Relaxed structures: VB2

A uniaxial stress strained VB2 along [11-20]. Positive strain is tensile. The atoms and the rest of the lattice relaxed, so that the only stress is the imposed one.

VB2 (P6/mmm), relaxed in AM05 (VASP):
{"group": "P6/mmm", "cell": {"a": 2.983, "c": 2.98}, "sites": [["B", "2d", "1/3", "2/3", 0.5], ["V", "1a", 0, 0, 0]]}

VB2 (P6/mmm), -0.75% uniaxial strain along [11-20], relaxed in PBEsol (our DFT code):
{"group": "Cmmm", "cell": {"a": 2.958, "b": 5.168, "c": 2.993}, "sites": [["B", "4j", 0, 0.3336, 0.5], ["V", "2a", 0, 0, 0]]}

VB2 (P6/mmm), -0.75% uniaxial strain along [11-20], relaxed in AM05 (VASP):
{"group": "Cmmm", "cell": {"a": 2.961, "b": 5.173, "c": 2.986}, "sites": [["B", "4j", 0, 0.3336, 0.5], ["V", "2a", 0, 0, 0]]}

VB2 (P6/mmm), -0.75% uniaxial strain along [11-20], relaxed in r2SCAN (our DFT code):
{"group": "Cmmm", "cell": {"a": 2.963, "b": 5.176, "c": 3.019}, "sites": [["B", "4j", 0, 0.3336, 0.5], ["V", "2a", 0, 0, 0]]}

VB2 (P6/mmm), +0.75% uniaxial strain along [11-20], relaxed in PBEsol (our DFT code):
{"group": "Cmmm", "cell": {"a": 3.003, "b": 5.157, "c": 2.983}, "sites": [["B", "4j", 0, 0.3331, 0.5], ["V", "2a", 0, 0, 0]]}

VB2 (P6/mmm), +0.75% uniaxial strain along [11-20], relaxed in AM05 (VASP):
{"group": "Cmmm", "cell": {"a": 3.006, "b": 5.162, "c": 2.975}, "sites": [["B", "4j", 0, 0.3331, 0.5], ["V", "2a", 0, 0, 0]]}

VB2 (P6/mmm), +0.75% uniaxial strain along [11-20], relaxed in r2SCAN (our DFT code):
{"group": "Cmmm", "cell": {"a": 3.007, "b": 5.165, "c": 3.009}, "sites": [["B", "4j", 0, 0.3331, 0.5], ["V", "2a", 0, 0, 0]]}

VB2 (P6/mmm), +1.5% uniaxial strain along [11-20], relaxed in PBEsol (our DFT code):
{"group": "Cmmm", "cell": {"a": 3.025, "b": 5.152, "c": 2.978}, "sites": [["B", "4j", 0, 0.3328, 0.5], ["V", "2a", 0, 0, 0]]}

VB2 (P6/mmm), +1.5% uniaxial strain along [11-20], relaxed in AM05 (VASP):
{"group": "Cmmm", "cell": {"a": 3.028, "b": 5.157, "c": 2.97}, "sites": [["B", "4j", 0, 0.3328, 0.5], ["V", "2a", 0, 0, 0]]}

VB2 (P6/mmm), +1.5% uniaxial strain along [11-20], relaxed in r2SCAN (our DFT code):
{"group": "Cmmm", "cell": {"a": 3.03, "b": 5.16, "c": 3.005}, "sites": [["B", "4j", 0, 0.3329, 0.5], ["V", "2a", 0, 0, 0]]}

VB2 (P6/mmm), +1.5% uniaxial strain along [11-20], other dimensions held, relaxed in PBEsol (our DFT code):
{"group": "Cmmm", "cell": {"a": 3.025, "b": 5.163, "c": 2.988}, "sites": [["B", "4j", 0, 0.3329, 0.5], ["V", "2a", 0, 0, 0]]}

VB2 (P6/mmm), +1.5% uniaxial strain along [11-20], other dimensions held, relaxed in AM05 (VASP):
{"group": "Cmmm", "cell": {"a": 3.028, "b": 5.167, "c": 2.98}, "sites": [["B", "4j", 0, 0.3329, 0.5], ["V", "2a", 0, 0, 0]]}

VB2 (P6/mmm), +1.5% uniaxial strain along [11-20], other dimensions held, relaxed in r2SCAN (our DFT code):
{"group": "Cmmm", "cell": {"a": 3.03, "b": 5.17, "c": 3.014}, "sites": [["B", "4j", 0, 0.3329, 0.5], ["V", "2a", 0, 0, 0]]}
